Crystal record: Pt3Ir3GeSi2 (P-62m)

Pt3Ir3GeSi2 was built from Pt3Pd3GeSi2 (P-62m; itself made from Pd2Si by substitution) by replacing Pd by Ir.

We optimised the atoms and lattice with plane-wave r2SCAN in our DFT code, keeping the symmetry. We then ran the hybrid HSE03+SOC (our DFT code) on the result. For comparison we relaxed it with the hybrid HSE06 (our DFT code) and PBEsol (our DFT code).

Computing times, on virtual CPUs of a shared AMD EPYC server
Method | k-points | One run
r2SCAN (our DFT code) | 6×6×9 | 73 s on 1 CPU
r2SCAN (VASP) | 6×6×9 | not given
PBEsol (our DFT code) | 6×6×9 | 49 s on 1 CPU
TASK (VASP) | 6×6×9 | not given
r2SCAN+SOC (our DFT code) | 6×6×9 | 1.9 min on 2 CPUs
HSE03+SOC (our DFT code) | 6×6×9 | 4.5 min on 16 CPUs
HSE06 (our DFT code) | 6×6×9 | 85 s on 8 CPUs
One run is the wall time to compute the 9-atom cell from scratch, at fixed geometry with those k-points, plus any analysis of its bands, orbitals and charges, which differs between methods.

A machine-learned potential finds that this structure, once disturbed, distorts and gains at least 66 meV per atom. HSE06 tends to make a metal's bands too wide and its moments too large, so a GGA is often nearer to measurement. HSE03+SOC tends to make a metal's bands too wide and its moments too large, so a GGA is often nearer to measurement. HSE03 is the screened hybrid HSE with about the range that was first printed for it, which is shorter than HSE06's. The density of states is a broadened average over interpolated bands, and can be 20% or more from the value at the Fermi level itself.

The crystal is hexagonal (P-62m). Its primitive cell in extended XYZ format, in Å:
9
Lattice="6.3029 0 0 -3.1515 5.4585 0 0 0 3.8099" pbc="T T T"
Si 3.151 1.82 0
Si 0 3.639 0
Ge 0 0 1.905
Ir 1.256 2.175 1.905
Ir 3.791 0 1.905
Ir -1.896 3.284 1.905
Pt 2.29 3.967 0
Pt 1.722 0 0
Pt -0.861 1.492 0

At 0 K, PBEsol finds it unstable, with imaginary vibration at the zone centre (down to 87i cm⁻¹).

Method | Formation energy (eV/atom) | Volume per atom (Å³) | Density of states at E_F (states/eV per atom) | Highest phonon at Γ (cm⁻¹)
r2SCAN | −0.254 | 14.56 | 0.62 | n/a
HSE06 | −0.379 | 14.40 | 0.46 | n/a
PBEsol | −0.271 | 14.40 | 0.64 | 426
HSE03+SOC | n/a | n/a | 0.55 | n/a

It has no band gap in r2SCAN, and the states at the Fermi level are mainly Ir d. It has none in HSE03+SOC or HSE06 either.